Relaxed structures: Ga5AlN4As2

In Ga5AlN4As2, one N atom in 12 (site 2 of 4) was replaced by P or Sb. All runs used one cell of 36 atoms, in which the atoms and the lattice relaxed.

Ga5AlN4As2 (Cm), relaxed in r2SCAN (our DFT code):
{"group": "Cm", "cell": {"a": 12.832, "b": 3.441, "c": 8.162, "beta": 105.52}, "sites": [["Al", "2a", 0.3136, 0, 0.0853], ["As", "2a", 0.0594, 0, 0.2728], ["As", "2a", 0.1925, 0.5, 0.9752], ["Ga", "2a", 0.0423, 0.5, 0.078], ["Ga", "2a", 0.1024, 0.5, 0.6833], ["Ga", "2a", 0.2353, 0, 0.4617], ["Ga", "2a", 0.3861, 0.5, 0.78], ["Ga", "2a", 0.423, 0.5, 0.4136], ["N", "2a", 0.0062, 0, 0.6516], ["N", "2a", 0.244, 0.5, 0.5958], ["N", "2a", 0.3449, 0, 0.3337], ["N", "2a", 0.4004, 0, 0.919]]}

Ga5AlN4As2 (Cm), relaxed in PBEsol (our DFT code):
{"group": "Cm", "cell": {"a": 12.886, "b": 3.401, "c": 8.19, "beta": 105.31}, "sites": [["Al", "2a", 0.316, 0, 0.0885], ["As", "2a", 0.0602, 0, 0.2746], ["As", "2a", 0.1916, 0.5, 0.9725], ["Ga", "2a", 0.0417, 0.5, 0.0747], ["Ga", "2a", 0.1013, 0.5, 0.68], ["Ga", "2a", 0.236, 0, 0.4628], ["Ga", "2a", 0.3854, 0.5, 0.7794], ["Ga", "2a", 0.4232, 0.5, 0.4152], ["N", "2a", 0.0058, 0, 0.6521], ["N", "2a", 0.2439, 0.5, 0.5965], ["N", "2a", 0.345, 0, 0.3342], ["N", "2a", 0.3998, 0, 0.9195]]}

Ga5AlN4As2 (Cm), relaxed in SOGGA11 (VASP):
{"group": "Cm", "cell": {"a": 12.935, "b": 3.403, "c": 8.169, "beta": 105.21}, "sites": [["Al", "2a", 0.3174, 0, 0.0892], ["As", "2a", 0.0609, 0, 0.2775], ["As", "2a", 0.1933, 0.5, 0.9692], ["Ga", "2a", 0.0427, 0.5, 0.0728], ["Ga", "2a", 0.0983, 0.5, 0.6735], ["Ga", "2a", 0.2377, 0, 0.4659], ["Ga", "2a", 0.3855, 0.5, 0.7815], ["Ga", "2a", 0.4208, 0.5, 0.4155], ["N", "2a", 0.0041, 0, 0.6529], ["N", "2a", 0.2449, 0.5, 0.5981], ["N", "2a", 0.3442, 0, 0.3329], ["N", "2a", 0.4003, 0, 0.921]]}

Ga5AlN4As2 (Cm), relaxed in r2SCAN+D3(BJ)-ATM (our DFT code):
{"group": "Cm", "cell": {"a": 12.789, "b": 3.431, "c": 8.142, "beta": 105.55}, "sites": [["Al", "2a", 0.3141, 0, 0.0856], ["As", "2a", 0.059, 0, 0.2726], ["As", "2a", 0.1929, 0.5, 0.9751], ["Ga", "2a", 0.0425, 0.5, 0.0777], ["Ga", "2a", 0.1025, 0.5, 0.6832], ["Ga", "2a", 0.2349, 0, 0.4618], ["Ga", "2a", 0.3861, 0.5, 0.78], ["Ga", "2a", 0.4227, 0.5, 0.4139], ["N", "2a", 0.0063, 0, 0.6519], ["N", "2a", 0.2438, 0.5, 0.5957], ["N", "2a", 0.3447, 0, 0.3339], ["N", "2a", 0.4004, 0, 0.9185]]}

Ga5AlN4As2 (Cm), relaxed in LDA (CP2K):
{"group": "Cm", "cell": {"a": 12.774, "b": 3.401, "c": 8.123, "beta": 105.42}, "sites": [["Al", "2a", 0.3147, 0, 0.0868], ["As", "2a", 0.0597, 0, 0.2736], ["As", "2a", 0.1928, 0.5, 0.9738], ["Ga", "2a", 0.0425, 0.5, 0.0766], ["Ga", "2a", 0.1019, 0.5, 0.6817], ["Ga", "2a", 0.2354, 0, 0.4619], ["Ga", "2a", 0.3856, 0.5, 0.7801], ["Ga", "2a", 0.4231, 0.5, 0.4142], ["N", "2a", 0.0059, 0, 0.6523], ["N", "2a", 0.2438, 0.5, 0.5961], ["N", "2a", 0.3448, 0, 0.3333], ["N", "2a", 0.3999, 0, 0.9196]]}

P substituting for N (site 2 of 4) in Ga5AlN4As2 (Cm), 1 in 12, relaxed in r2SCAN (our DFT code):
36
Lattice="-2.1919 0 7.9204 -6.4873 -5.2212 -0.0029 6.4873 -5.2212 0.0029" pbc="T T T"
Ga 0.349 -8.702 0.591
Ga 0.349 -5.221 0.591
Ga 0.359 -1.74 0.648
Al 3.87 -6.962 0.659
Al -2.662 -5.188 0.683
Al 3.825 -3.514 0.686
As 0.21 -6.962 2.115
As -6.302 -5.201 2.163
As 0.185 -3.501 2.165
N -2.756 -8.724 2.606
N -2.756 -5.199 2.606
N -2.739 -1.74 2.635
Ga -1.93 -6.962 3.076
Ga 4.592 -5.226 3.276
Ga -1.895 -3.476 3.273
Ga -4.419 -5.249 3.64
Ga 2.068 -3.453 3.643
Ga 2.05 -6.962 3.655
N -4.716 -6.962 4.725
N 1.943 -5.178 4.71
N -4.544 -3.524 4.707
P -1.301 -6.962 5.234
N -7.815 -5.28 5.156
N -1.327 -3.422 5.159
Ga 0.007 -8.928 5.423
Ga 0.007 -4.996 5.423
Ga -0.211 -1.74 5.414
Ga 3.324 -5.22 6.194
Ga -3.163 -3.482 6.191
Ga -3.435 -6.962 6.291
N -3.374 -8.741 7.329
N -3.374 -5.182 7.329
N -3.303 -1.74 7.292
As -6.144 -6.962 7.738
As 0.342 -5.221 7.739
As -6.145 -3.481 7.737

P substituting for N (site 2 of 4) in Ga5AlN4As2 (Cm), 1 in 12, relaxed in PBEsol (our DFT code):
36
Lattice="-2.1907 0 7.9237 -6.4919 -5.1955 -0.0052 6.4919 -5.1955 0.0052" pbc="T T T"
Ga 0.353 -8.654 0.572
Ga 0.353 -5.201 0.572
Ga 0.364 -1.732 0.638
Al 3.892 -6.927 0.676
Al -2.649 -5.16 0.699
Al 3.843 -3.499 0.704
As 0.208 -6.927 2.123
As -6.309 -5.169 2.162
As 0.182 -3.491 2.168
N -2.758 -8.682 2.617
N -2.758 -5.172 2.617
N -2.741 -1.732 2.639
Ga -1.932 -6.927 3.094
Ga 4.591 -5.2 3.286
Ga -1.901 -3.459 3.281
Ga -4.423 -5.223 3.644
Ga 2.069 -3.436 3.649
Ga 2.053 -6.927 3.663
N -4.724 -6.927 4.724
N 1.948 -5.156 4.712
N -4.544 -3.503 4.707
N -7.823 -5.254 5.158
N -1.331 -3.405 5.163
P -1.301 -6.927 5.257
Ga 0.01 -8.89 5.407
Ga 0.01 -4.965 5.407
Ga -0.213 -1.732 5.404
Ga 3.326 -5.196 6.198
Ga -3.166 -3.463 6.193
Ga -3.452 -6.927 6.295
N -3.378 -8.699 7.327
N -3.378 -5.156 7.327
N -3.302 -1.732 7.292
As -6.139 -6.927 7.732
As 0.35 -5.197 7.73
As -6.142 -3.462 7.725

P substituting for N (site 2 of 4) in Ga5AlN4As2 (Cm), 1 in 12, relaxed in SOGGA11 (VASP):
36
Lattice="-2.1928 0 7.8943 -6.5172 -5.202 -0.0105 6.5172 -5.202 0.0105" pbc="T T T"
Ga 0.369 -8.658 0.526
Ga 0.369 -5.214 0.526
Ga 0.378 -1.734 0.635
Al 3.938 -6.936 0.694
Al -2.637 -5.163 0.709
Al 3.88 -3.507 0.719
As 0.213 -6.936 2.121
As -6.347 -5.155 2.165
As 0.171 -3.515 2.175
N -2.772 -8.687 2.608
N -2.772 -5.185 2.608
N -2.755 -1.734 2.626
Ga -1.951 -6.936 3.095
Ga 4.566 -5.202 3.29
Ga -1.951 -3.468 3.279
Ga -4.43 -5.24 3.64
Ga 2.073 -6.936 3.671
Ga 2.087 -3.43 3.651
N -4.757 -6.936 4.706
N 1.982 -5.163 4.693
N -4.535 -3.507 4.683
N -7.869 -5.253 5.146
N -1.352 -3.417 5.157
Ga 0.028 -8.914 5.337
P -1.311 -6.936 5.279
Ga 0.028 -4.958 5.337
Ga -0.247 -1.734 5.344
Ga 3.349 -5.203 6.191
Ga -3.168 -3.467 6.181
Ga -3.51 -6.936 6.296
N -3.395 -8.712 7.296
N -3.395 -5.16 7.296
N -3.304 -1.734 7.27
As -6.132 -6.936 7.693
As 0.392 -5.208 7.687
As -6.125 -3.462 7.676

P substituting for N (site 2 of 4) in Ga5AlN4As2 (Cm), 1 in 12, relaxed in r2SCAN+D3(BJ)-ATM (our DFT code):
36
Lattice="-2.1858 0 7.8982 -6.4689 -5.2053 -0.0028 6.4689 -5.2053 0.0028" pbc="T T T"
Ga 0.35 -8.675 0.587
Ga 0.35 -5.206 0.587
Ga 0.359 -1.735 0.649
Al 3.86 -6.94 0.658
Al -2.653 -5.174 0.682
Al 3.816 -3.502 0.685
As 0.209 -6.94 2.109
As -6.286 -5.182 2.158
As 0.183 -3.493 2.161
N -2.749 -8.698 2.599
N -2.749 -5.183 2.599
N -2.732 -1.735 2.627
Ga -1.925 -6.94 3.069
Ga 4.576 -5.21 3.267
Ga -1.893 -3.466 3.265
Ga 2.042 -6.94 3.646
Ga -4.409 -5.233 3.631
Ga 2.06 -3.443 3.633
N -4.704 -6.94 4.712
N 1.938 -5.163 4.697
N -4.531 -3.512 4.694
N -7.793 -5.263 5.143
N -1.324 -3.412 5.146
P -1.297 -6.94 5.221
Ga 0.007 -8.901 5.407
Ga 0.007 -4.98 5.407
Ga -0.211 -1.735 5.398
Ga 3.316 -5.204 6.177
Ga -3.153 -3.471 6.174
Ga -3.426 -6.94 6.273
N -3.365 -8.714 7.306
N -3.365 -5.167 7.306
N -3.293 -1.735 7.27
As -6.126 -6.94 7.716
As 0.344 -5.204 7.717
As -6.125 -3.472 7.714

P substituting for N (site 2 of 4) in Ga5AlN4As2 (Cm), 1 in 12, relaxed in HSE06 (our DFT code):
36
Lattice="-2.19 0 7.9213 -6.4855 -5.2223 -0.0039 6.4855 -5.2223 0.0039" pbc="T T T"
Ga 0.348 -8.699 0.581
Ga 0.348 -5.227 0.581
Ga 0.358 -1.741 0.643
Al 3.877 -6.963 0.665
Al -2.654 -5.19 0.69
Al 3.832 -3.514 0.694
As 0.205 -6.963 2.116
As -6.305 -5.198 2.156
As 0.181 -3.506 2.16
N -2.754 -8.725 2.612
N -2.754 -5.201 2.612
N -2.738 -1.741 2.641
Ga -1.935 -6.963 3.085
Ga 4.586 -5.226 3.28
Ga -1.9 -3.477 3.276
Ga -4.419 -5.25 3.639
Ga 2.066 -3.454 3.643
Ga 2.047 -6.963 3.657
N -4.715 -6.963 4.721
N 1.943 -5.178 4.709
N -4.542 -3.525 4.705
P -1.296 -6.963 5.245
N -7.808 -5.281 5.154
N -1.322 -3.423 5.158
Ga 0.011 -8.935 5.423
Ga 0.011 -4.991 5.423
Ga -0.211 -1.741 5.411
Ga 3.319 -5.221 6.196
Ga -3.167 -3.483 6.192
Ga -3.446 -6.963 6.293
N -3.373 -8.742 7.323
N -3.373 -5.184 7.323
N -3.298 -1.741 7.286
As -6.132 -6.963 7.74
As 0.353 -5.22 7.744
As -6.132 -3.483 7.74

P substituting for N (site 2 of 4) in Ga5AlN4As2 (Cm), 1 in 12, relaxed in r2SCANh+SOC (our DFT code):
36
Lattice="-2.1858 0 7.9016 -6.4683 -5.2098 -0.0027 6.4683 -5.2098 0.0027" pbc="T T T"
Ga 0.348 -8.682 0.588
Ga 0.348 -5.211 0.588
Ga 0.357 -1.737 0.647
Al 3.859 -6.946 0.657
Al -2.653 -5.178 0.682
Al 3.815 -3.505 0.685
As 0.209 -6.946 2.109
As -6.285 -5.188 2.156
As 0.183 -3.495 2.159
N -2.748 -8.705 2.602
N -2.748 -5.188 2.602
N -2.731 -1.737 2.632
Ga -1.926 -6.946 3.07
Ga 4.577 -5.214 3.269
Ga -1.891 -3.469 3.266
Ga 2.042 -6.946 3.648
Ga -4.408 -5.237 3.632
Ga 2.06 -3.446 3.634
N -4.703 -6.946 4.713
N 1.937 -5.166 4.699
N -4.532 -3.517 4.696
N -7.79 -5.268 5.143
N -1.322 -3.415 5.146
P -1.295 -6.946 5.222
Ga 0.008 -8.909 5.413
Ga 0.008 -4.983 5.413
Ga -0.211 -1.737 5.402
Ga 3.314 -5.208 6.178
Ga -3.154 -3.475 6.176
Ga -3.427 -6.946 6.276
N -3.364 -8.721 7.308
N -3.364 -5.171 7.308
N -3.291 -1.737 7.271
As -6.126 -6.946 7.72
As 0.343 -5.208 7.723
As -6.125 -3.475 7.721

P substituting for N (site 2 of 4) in Ga5AlN4As2 (Cm), 1 in 12, relaxed in LDA (CP2K):
36
Lattice="-2.1767 0 7.8699 -6.4515 -5.1719 -0.0055 6.4515 -5.1719 0.0055" pbc="T T T"
Ga 0.352 -8.615 0.578
Ga 0.352 -5.177 0.578
Ga 0.362 -1.724 0.644
Al 3.858 -6.896 0.662
Al -2.646 -5.136 0.686
Al 3.806 -3.484 0.691
As 0.21 -6.896 2.108
As -6.266 -5.144 2.148
As 0.186 -3.475 2.154
N -2.739 -8.644 2.589
N -2.739 -5.148 2.589
N -2.72 -1.724 2.613
Ga -1.916 -6.896 3.066
Ga 4.569 -5.176 3.257
Ga -1.882 -3.443 3.252
Ga 2.04 -6.896 3.634
Ga -4.395 -5.198 3.616
Ga 2.056 -3.422 3.622
N -4.692 -6.896 4.693
N 1.935 -5.133 4.68
N -4.516 -3.487 4.675
N -7.774 -5.229 5.124
N -1.323 -3.391 5.129
P -1.296 -6.896 5.216
Ga 0.009 -8.844 5.377
Ga 0.009 -4.948 5.377
Ga -0.209 -1.724 5.376
Ga 3.306 -5.172 6.158
Ga -3.146 -3.448 6.152
Ga -3.426 -6.896 6.254
N -3.284 -1.724 7.246
N -3.361 -8.659 7.283
N -3.361 -5.133 7.283
As -6.099 -6.896 7.684
As 0.35 -5.174 7.682
As -6.101 -3.446 7.677

Sb substituting for N (site 2 of 4) in Ga5AlN4As2 (Cm), 1 in 12, relaxed in r2SCAN (our DFT code):
36
Lattice="-2.1937 0 7.954 -6.5392 -5.2698 -0.0158 6.5392 -5.2698 0.0158" pbc="T T T"
Ga 0.335 -8.786 0.582
Ga 0.335 -5.267 0.582
Al 3.887 -7.026 0.652
Al -2.712 -5.207 0.688
Al 3.827 -3.577 0.704
Ga 0.353 -1.757 0.673
As 0.237 -7.026 2.097
As -6.331 -5.238 2.165
As 0.209 -3.545 2.181
N -2.776 -8.827 2.589
N -2.776 -5.226 2.589
N -2.747 -1.757 2.63
Ga -1.961 -7.026 2.957
Ga 4.648 -5.28 3.298
Ga -1.892 -3.503 3.282
Ga -4.423 -5.311 3.643
Ga 2.087 -7.026 3.67
Ga 2.116 -3.472 3.658
N -4.797 -7.026 4.739
N 2.029 -5.2 4.733
N -4.511 -3.584 4.717
N -1.321 -3.421 5.179
N -1.321 -0.093 5.179
Sb -1.303 -7.026 5.316
Ga 0.117 -9.137 5.45
Ga 0.117 -4.916 5.45
Ga -0.235 -1.757 5.434
Ga 3.378 -5.271 6.24
Ga -3.161 -3.512 6.225
Ga -3.637 -7.026 6.397
N -3.31 -1.757 7.334
N -3.422 -8.862 7.394
N -3.422 -5.191 7.394
As -6.172 -7.026 7.773
As 0.347 -5.264 7.777
As -6.192 -3.519 7.761

Sb substituting for N (site 2 of 4) in Ga5AlN4As2 (Cm), 1 in 12, relaxed in PBEsol (our DFT code):
36
Lattice="-2.1915 0 7.9476 -6.5487 -5.2414 -0.0202 6.5487 -5.2414 0.0202" pbc="T T T"
Ga 0.336 -8.729 0.558
Ga 0.336 -5.248 0.558
Al 3.912 -6.989 0.669
Al -2.704 -5.171 0.702
Al 3.845 -3.564 0.722
Ga 0.355 -1.747 0.665
As 0.24 -6.989 2.109
As -6.338 -5.199 2.162
As 0.211 -3.537 2.182
N -2.776 -8.781 2.599
N -2.776 -5.196 2.599
N -2.746 -1.747 2.627
Ga -1.958 -6.989 2.976
Ga 4.652 -5.252 3.304
Ga -1.897 -3.483 3.284
Ga -4.426 -5.282 3.642
Ga 2.097 -6.989 3.677
Ga 2.123 -3.453 3.663
N -4.809 -6.989 4.729
N 2.041 -5.179 4.727
N -4.508 -3.557 4.707
N -1.327 -3.402 5.178
N -1.327 -0.092 5.178
Sb -1.306 -6.989 5.348
Ga 0.125 -9.097 5.419
Ga 0.125 -4.88 5.419
Ga -0.237 -1.747 5.419
Ga 3.385 -5.246 6.238
Ga -3.164 -3.49 6.217
Ga -3.667 -6.989 6.395
N -3.309 -1.747 7.326
N -3.429 -8.815 7.381
N -3.429 -5.162 7.381
As -6.195 -3.495 7.732
As -6.172 -6.989 7.761
As 0.353 -5.241 7.753

Sb substituting for N (site 2 of 4) in Ga5AlN4As2 (Cm), 1 in 12, relaxed in SOGGA11 (VASP):
36
Lattice="-2.1945 0 7.9158 -6.5752 -5.2492 -0.025 6.5752 -5.2492 0.025" pbc="T T T"
Ga 0.34 -8.745 0.517
Ga 0.34 -5.253 0.517
Al 3.942 -6.999 0.687
Al -2.698 -5.165 0.707
Al 3.877 -3.584 0.732
Ga 0.356 -1.75 0.667
As 0.26 -6.999 2.097
As -6.365 -5.189 2.177
As 0.21 -3.56 2.202
N -2.771 -8.792 2.587
N -2.771 -5.206 2.587
N -2.767 -1.75 2.614
Ga -1.956 -6.999 2.96
Ga 4.634 -5.267 3.307
Ga -1.941 -3.481 3.282
Ga -4.408 -5.309 3.637
Ga 2.112 -6.999 3.694
Ga 2.167 -3.44 3.662
N -4.84 -6.999 4.712
N 2.073 -5.183 4.702
N -4.502 -3.565 4.677
N -1.356 -3.405 5.173
N -1.356 -0.095 5.173
Ga 0.132 -9.151 5.336
Ga 0.132 -4.847 5.336
Sb -1.301 -6.999 5.368
Ga -0.267 -1.75 5.375
Ga 3.397 -5.257 6.228
Ga -3.178 -3.492 6.203
Ga -3.714 -6.999 6.389
N -3.453 -8.83 7.343
N -3.453 -5.168 7.343
N -3.324 -1.75 7.306
As -6.175 -6.999 7.74
As 0.381 -5.253 7.698
As -6.194 -3.496 7.673

Sb substituting for N (site 2 of 4) in Ga5AlN4As2 (Cm), 1 in 12, relaxed in r2SCAN+D3(BJ)-ATM (our DFT code):
36
Lattice="-2.1886 0 7.9299 -6.5209 -5.2528 -0.0149 6.5209 -5.2528 0.0149" pbc="T T T"
Ga 0.336 -8.757 0.578
Ga 0.336 -5.25 0.578
Al 3.88 -7.004 0.651
Al -2.702 -5.189 0.687
Al 3.819 -3.566 0.702
Ga 0.354 -1.751 0.672
As 0.236 -7.004 2.092
As -6.315 -5.219 2.161
As 0.205 -3.535 2.176
N -2.77 -8.799 2.582
N -2.77 -5.208 2.582
N -2.741 -1.751 2.622
Ga -1.957 -7.004 2.949
Ga 4.63 -5.263 3.288
Ga -1.891 -3.491 3.273
Ga -4.413 -5.294 3.633
Ga 2.108 -3.46 3.647
Ga 2.078 -7.004 3.661
N -4.786 -7.004 4.725
N 2.023 -5.184 4.717
N -4.497 -3.57 4.702
N -1.319 -3.41 5.165
N -1.319 -0.092 5.165
Sb -1.301 -7.004 5.304
Ga 0.116 -9.108 5.429
Ga 0.116 -4.899 5.429
Ga -0.235 -1.751 5.417
Ga 3.369 -5.254 6.221
Ga -3.152 -3.5 6.206
Ga -3.63 -7.004 6.379
N -3.3 -1.751 7.31
N -3.413 -8.833 7.369
N -3.413 -5.174 7.369
As -6.173 -3.506 7.735
As -6.154 -7.004 7.75
As 0.348 -5.248 7.75

Sb substituting for N (site 2 of 4) in Ga5AlN4As2 (Cm), 1 in 12, relaxed in r2SCANh+SOC (our DFT code):
36
Lattice="-2.1888 0 7.9347 -6.5198 -5.2569 -0.0145 6.5198 -5.2569 0.0145" pbc="T T T"
Ga 0.334 -8.764 0.58
Ga 0.334 -5.255 0.58
Al 3.878 -7.009 0.65
Al -2.702 -5.194 0.687
Al 3.818 -3.567 0.701
Ga 0.352 -1.752 0.67
As 0.234 -7.009 2.093
As -6.315 -5.225 2.159
As 0.205 -3.537 2.173
N -2.769 -8.804 2.585
N -2.769 -5.215 2.585
N -2.74 -1.752 2.629
Ga -1.957 -7.009 2.952
Ga 4.631 -5.267 3.29
Ga -1.889 -3.495 3.276
Ga -4.413 -5.298 3.634
Ga 2.107 -3.464 3.649
Ga 2.078 -7.009 3.662
N -4.784 -7.009 4.728
N 2.019 -5.186 4.72
N -4.5 -3.575 4.706
N -1.316 -3.413 5.166
N -1.316 -0.092 5.166
Sb -1.298 -7.009 5.303
Ga 0.115 -9.115 5.439
Ga 0.115 -4.904 5.439
Ga -0.235 -1.752 5.421
Ga 3.366 -5.257 6.223
Ga -3.154 -3.504 6.209
Ga -3.626 -7.009 6.38
N -3.299 -1.752 7.312
N -3.412 -8.838 7.372
N -3.412 -5.181 7.372
As -6.173 -3.51 7.745
As -6.155 -7.009 7.755
As 0.347 -5.251 7.759

Sb substituting for N (site 2 of 4) in Ga5AlN4As2 (Cm), 1 in 12, relaxed in LDA (CP2K):
36
Lattice="-2.1786 0 7.8978 -6.5079 -5.2137 -0.0194 6.5079 -5.2137 0.0194" pbc="T T T"
Ga 0.336 -8.687 0.565
Ga 0.336 -5.216 0.565
Al 3.878 -6.952 0.656
Al -2.698 -5.146 0.691
Al 3.81 -3.543 0.71
Ga 0.354 -1.738 0.668
As 0.241 -6.952 2.093
As -6.297 -5.173 2.151
As 0.211 -3.516 2.17
N -2.759 -8.735 2.573
N -2.759 -5.168 2.573
N -2.729 -1.738 2.604
Ga -1.942 -6.952 2.949
Ga 4.627 -5.224 3.277
Ga -1.881 -3.465 3.258
Ga -4.4 -5.254 3.618
Ga 2.108 -3.436 3.637
Ga 2.083 -6.952 3.651
N -4.776 -6.952 4.703
N 2.025 -5.153 4.698
N -4.483 -3.537 4.679
N -1.32 -3.387 5.146
N -1.32 -0.089 5.146
Sb -1.297 -6.952 5.299
Ga 0.119 -9.043 5.393
Ga 0.119 -4.86 5.393
Ga -0.232 -1.738 5.394
Ga 3.363 -5.218 6.2
Ga -3.145 -3.472 6.18
Ga -3.627 -6.952 6.354
N -3.411 -8.766 7.342
N -3.411 -5.137 7.342
N -3.293 -1.738 7.284
As -6.133 -6.952 7.717
As 0.353 -5.211 7.709
As -6.155 -3.478 7.689
